Relaxed structures: Sc2GaN3

The outermost plane of Sc on both faces of a (10-10) film of Sc2GaN3 was replaced by Al, Y or Bi. The film has 18 atoms in its cell. They relaxed, at the in-plane lattice that an earlier step gave it.

A (10-10) film of Sc2GaN3, about 8 Å thick ({211} on the underlying cubic axes), relaxed in PBEsol (VASP):
18
Lattice="3.128 0 0 0 7.5027 0 0 0 20.2237" pbc="T T F"
N 0 6.695 6.59
Sc 0 2.289 6.777
N 1.564 3.509 7.287
Ga 1.564 7.338 7.451
Sc 0 5.094 7.993
N 0 1.242 8.464
N 1.564 6.266 9.139
Sc 1.564 2.478 9.373
Ga 0 0 10.112
N 0 3.751 10.112
Sc 1.564 5.025 10.851
N 1.564 1.237 11.085
N 0 6.261 11.76
Sc 0 2.409 12.23
Ga 1.564 0.165 12.772
N 1.564 3.994 12.937
Sc 0 5.214 13.447
N 0 0.808 13.634

A (10-10) film of Sc2GaN3, about 8 Å thick ({211} on the underlying cubic axes), with Al for the outermost Sc, relaxed in PBEsol (VASP):
18
Lattice="3.128 0 0 0 7.5027 0 0 0 20.044" pbc="T T F"
N 0 6.701 6.547
Al 0 2.694 6.976
N 1.564 3.65 7.172
Ga 1.564 7.497 7.276
Sc 0 5.254 7.893
N 0 1.347 8.208
N 1.564 6.376 9.11
Sc 1.564 2.469 9.303
Ga 0 0 10.022
N 0 3.751 10.022
Sc 1.564 5.034 10.741
N 1.564 1.127 10.934
N 0 6.155 11.836
Sc 0 2.249 12.151
Ga 1.564 0.005 12.768
N 1.564 3.853 12.872
Al 0 4.808 13.068
N 0 0.802 13.497

A (10-10) film of Sc2GaN3, about 8 Å thick ({211} on the underlying cubic axes), with Y for the outermost Sc, relaxed in PBEsol (VASP):
18
Lattice="3.128 0 0 0 7.5027 0 0 0 20.044" pbc="T T F"
N 0 7.239 6.139
Y 0 1.983 6.541
Ga 1.564 7.011 7.128
N 1.564 3.371 7.283
Sc 0 4.739 8.093
N 0 1.168 8.579
N 1.564 6.04 8.795
Sc 1.564 2.361 9.317
Ga 0 0 10.022
N 0 3.751 10.022
Sc 1.564 5.142 10.727
N 1.564 1.462 11.249
N 0 6.334 11.465
Sc 0 2.764 11.951
N 1.564 4.132 12.761
Ga 1.564 0.491 12.916
Y 0 5.52 13.503
N 0 0.264 13.905

A (10-10) film of Sc2GaN3, about 8 Å thick ({211} on the underlying cubic axes), with Bi for the outermost Sc, relaxed in PBEsol (VASP):
18
Lattice="3.128 0 0 0 7.5027 0 0 0 20.044" pbc="T T F"
Bi 0 2.573 6.311
N 0 6.584 6.583
N 1.564 3.789 7.264
Ga 1.564 7.369 7.312
Sc 0 5.174 8.028
N 0 1.346 8.126
Sc 1.564 2.499 9.168
N 1.564 6.366 9.19
Ga 0 0 10.022
N 0 3.751 10.022
N 1.564 1.136 10.854
Sc 1.564 5.003 10.876
N 0 6.156 11.918
Sc 0 2.328 12.016
Ga 1.564 0.134 12.732
N 1.564 3.714 12.78
N 0 0.919 13.461
Bi 0 4.93 13.733
